Computed properties of In2AsPSe6Te2 (P1)

In2AsPSe6Te2 was derived from GaPSe3Te (P1) by replacing 50% of the P by As in an ordered pattern, then replacing Ga by In.

Method
We optimised the atoms and lattice with plane-wave PBEsol in our DFT code. We then ran the hybrid HSE06 (VASP) on the result.

Computing times, on virtual CPUs of a shared Intel Xeon server
Method | k-points | One run
PBEsol (our DFT code) | 4×4×3 | 3.2 min on 1 CPU
r2SCAN50 (our DFT code) | 2×2×2 | 3.3 min on 2 CPUs
HSE06 (VASP) | 2×2×2 | not given
One run is the wall time to compute the 12-atom cell from scratch, at fixed geometry with those k-points, plus any analysis of its bands, orbitals and charges, which differs between methods.

Spin-orbit coupling is left out of the properties listed below, though the crystal holds Te. The formation energy's elemental references include orthorhombic P.

Properties
Band gap (eV): PBEsol gives 0.68, HSE06 gives 1.33
Formation energy (eV/atom): PBEsol gives −0.138
Volume per atom (Å³): PBEsol gives 29.19
Bulk modulus (GPa): PBEsol gives 22

In PBEsol the gap is indirect; the valence edge is mainly Se p and Te p; the conduction edge is mainly Se p and Te p. r2SCAN50 typically makes a semiconductor's gap 2.2 eV too wide. The hybrid r2SCAN50 in our DFT code disagrees on the band gap, giving 3.31 eV. The machine-learned potential PET-OMat-S disagrees on the volume per atom, giving 32.18 Å³. r2SCAN in our DFT code has no result, as it relaxes the parent to another structure. r2SCAN in the program VASP has no result, as it relaxes the parent to another structure.

Stability
At 0 K, PBEsol finds no imaginary vibration at the zone centre.

Structure
The crystal is triclinic (P1). Its primitive cell in POSCAR format:
In2AsPSe6Te2
1.0
2.7697 -2.8884 5.1045
-2.969 3.2189 5.1919
-5.5148 -5.9909 0.1231
As P In Se Te
1 1 2 6 2
Direct
0.0106 0.49 0.7383
0.4962 0.9987 0.2402
0.9998 0.9995 0.0079
0.5141 0.5124 0.5054
0.4147 0.3387 0.2267
0.9134 0.8472 0.7238
0.9206 0.3857 0.4757
0.4115 0.885 0.9974
0.3789 0.3988 0.7853
0.8364 0.8881 0.2792
0.2773 0.9083 0.4812
0.77 0.3983 0.9897